Relaxed structures from a DFT study of 3C-SiC (F-43m) with As on 0.926% of the Si sites (4.5×10²⁰ cm⁻³); periodic array of neutral dopants, at the undoped r2SCAN lattice

They can include metastable forms, forms that only their symmetry keeps from distorting, and reference structures, such as a clean host or a free molecule. Many lattices were held, and may come from another functional.

A doped cell (1 As, 108 C and 107 Si atoms), relaxed in r2SCAN on the undoped crystal's lattice:
216
Lattice="13.07 0 0 0 13.07 0 0 0 13.07" pbc="T T T"
As 0 0 0
Si 4.362 0 0
Si 8.708 0 0
Si 6.535 2.179 0
Si 10.871 2.199 0.013
Si 0 4.362 0
Si 4.361 4.361 -0.001
Si 8.709 4.361 0.001
Si 2.179 6.535 0
Si 6.535 6.535 0
Si 10.891 6.535 0
Si 0 8.708 0
Si 4.361 8.709 0.001
Si 8.709 8.709 -0.001
Si 2.199 10.871 0.013
Si 6.535 10.891 0
C 1.114 1.114 1.114
C 5.446 1.089 1.089
C 9.801 1.09 1.09
C 3.27 3.27 1.092
C 7.624 3.268 1.089
C 11.98 3.269 1.09
C 1.089 5.446 1.089
C 5.446 5.446 1.09
C 9.802 5.447 1.089
C 3.268 7.624 1.089
C 7.624 7.624 1.09
C 11.981 7.624 1.089
C 1.09 9.801 1.09
C 5.447 9.802 1.089
C 9.8 9.8 1.092
C 3.269 11.98 1.09
C 7.624 11.981 1.089
C 11.956 11.956 1.114
Si 6.535 0 2.179
Si 10.871 0.013 2.199
Si 4.361 2.179 2.179
Si 8.708 2.183 2.183
Si 13.057 2.199 2.199
Si 2.179 4.361 2.179
Si 6.535 4.358 2.18
Si 10.887 4.362 2.183
Si 0 6.535 2.179
Si 4.358 6.535 2.18
Si 8.712 6.535 2.18
Si 2.183 8.708 2.183
Si 6.535 8.712 2.18
Si 10.891 8.709 2.179
Si 0.013 10.871 2.199
Si 4.362 10.887 2.183
Si 8.709 10.891 2.179
Si 2.199 13.057 2.199
C 3.27 1.092 3.27
C 7.624 1.089 3.268
C 11.98 1.09 3.269
C 1.092 3.27 3.27
C 5.446 3.268 3.268
C 9.802 3.268 3.268
C 3.268 5.446 3.268
C 7.624 5.446 3.268
C 11.981 5.447 3.268
C 1.089 7.624 3.268
C 5.446 7.624 3.268
C 9.802 7.624 3.268
C 3.268 9.802 3.268
C 7.624 9.802 3.268
C 11.978 9.8 3.27
C 1.09 11.98 3.269
C 5.447 11.981 3.268
C 9.8 11.978 3.27
Si 0 0 4.362
Si 4.361 -0.001 4.361
Si 8.709 0.001 4.361
Si 2.179 2.179 4.361
Si 6.535 2.18 4.358
Si 10.887 2.183 4.362
Si -0.001 4.361 4.361
Si 4.357 4.357 4.357
Si 8.712 4.358 4.358
Si 2.18 6.535 4.358
Si 6.535 6.535 4.358
Si 10.89 6.535 4.358
Si 0.001 8.709 4.361
Si 4.358 8.712 4.358
Si 8.713 8.713 4.357
Si 2.183 10.887 4.362
Si 6.535 10.89 4.358
Si 10.891 10.891 4.361
C 1.089 1.089 5.446
C 5.446 1.09 5.446
C 9.802 1.089 5.447
C 3.268 3.268 5.446
C 7.624 3.268 5.446
C 11.981 3.268 5.447
C 1.09 5.446 5.446
C 5.446 5.446 5.446
C 9.802 5.446 5.446
C 3.268 7.624 5.446
C 7.624 7.624 5.446
C 11.98 7.624 5.446
C 1.089 9.802 5.447
C 5.446 9.802 5.446
C 9.802 9.802 5.446
C 3.268 11.981 5.447
C 7.624 11.98 5.446
C 11.981 11.981 5.446
Si 2.179 0 6.535
Si 6.535 0 6.535
Si 10.891 0 6.535
Si 0 2.179 6.535
Si 4.358 2.18 6.535
Si 8.712 2.18 6.535
Si 2.18 4.358 6.535
Si 6.535 4.358 6.535
Si 10.89 4.358 6.535
Si 0 6.535 6.535
Si 4.358 6.535 6.535
Si 8.712 6.535 6.535
Si 2.18 8.712 6.535
Si 6.535 8.712 6.535
Si 10.89 8.712 6.535
Si 0 10.891 6.535
Si 4.358 10.89 6.535
Si 8.712 10.89 6.535
C 3.268 1.089 7.624
C 7.624 1.09 7.624
C 11.981 1.089 7.624
C 1.089 3.268 7.624
C 5.446 3.268 7.624
C 9.802 3.268 7.624
C 3.268 5.446 7.624
C 7.624 5.446 7.624
C 11.98 5.446 7.624
C 1.09 7.624 7.624
C 5.446 7.624 7.624
C 9.802 7.624 7.624
C 3.268 9.802 7.624
C 7.624 9.802 7.624
C 11.981 9.802 7.624
C 1.089 11.981 7.624
C 5.446 11.98 7.624
C 9.802 11.981 7.624
Si 0 0 8.708
Si 4.361 0.001 8.709
Si 8.709 -0.001 8.709
Si 2.183 2.183 8.708
Si 6.535 2.18 8.712
Si 10.891 2.179 8.709
Si 0.001 4.361 8.709
Si 4.358 4.358 8.712
Si 8.713 4.357 8.713
Si 2.18 6.535 8.712
Si 6.535 6.535 8.712
Si 10.89 6.535 8.712
Si -0.001 8.709 8.709
Si 4.357 8.713 8.713
Si 8.712 8.712 8.712
Si 2.179 10.891 8.709
Si 6.535 10.89 8.712
Si 10.887 10.887 8.708
C 1.09 1.09 9.801
C 5.447 1.089 9.802
C 9.8 1.092 9.8
C 3.268 3.268 9.802
C 7.624 3.268 9.802
C 11.978 3.27 9.8
C 1.089 5.447 9.802
C 5.446 5.446 9.802
C 9.802 5.446 9.802
C 3.268 7.624 9.802
C 7.624 7.624 9.802
C 11.981 7.624 9.802
C 1.092 9.8 9.8
C 5.446 9.802 9.802
C 9.802 9.802 9.802
C 3.27 11.978 9.8
C 7.624 11.981 9.802
C 11.98 11.98 9.801
Si 2.199 0.013 10.871
Si 6.535 0 10.891
Si 0.013 2.199 10.871
Si 4.362 2.183 10.887
Si 8.709 2.179 10.891
Si 2.183 4.362 10.887
Si 6.535 4.358 10.89
Si 10.891 4.361 10.891
Si 0 6.535 10.891
Si 4.358 6.535 10.89
Si 8.712 6.535 10.89
Si 2.179 8.709 10.891
Si 6.535 8.712 10.89
Si 10.887 8.708 10.887
Si 4.361 10.891 10.891
Si 8.708 10.887 10.887
Si 13.057 10.871 10.871
Si 10.871 13.057 10.871
C 3.269 1.09 11.98
C 7.624 1.089 11.981
C 11.956 1.114 11.956
C 1.09 3.269 11.98
C 5.447 3.268 11.981
C 9.8 3.27 11.978
C 3.268 5.447 11.981
C 7.624 5.446 11.98
C 11.981 5.446 11.981
C 1.089 7.624 11.981
C 5.446 7.624 11.98
C 9.802 7.624 11.981
C 3.27 9.8 11.978
C 7.624 9.802 11.981
C 11.98 9.801 11.98
C 1.114 11.956 11.956
C 5.446 11.981 11.981
C 9.801 11.98 11.98
Si 2.199 2.199 13.057
Si 10.871 10.871 13.057
